Relaxed structures: Te

The crystal structure of Te was changed from P3121 to Pmc21, P3221 or R-3m. The composition was held, and the atoms and the lattice relaxed within each structure's symmetry.

Te (P4/mmm), relaxed in PBE+D3(BJ) (VASP):
{"group": "P4/mmm", "cell": {"a": 3.16, "c": 3.136}, "sites": [["Te", "1b", 0, 0, 0.5]]}
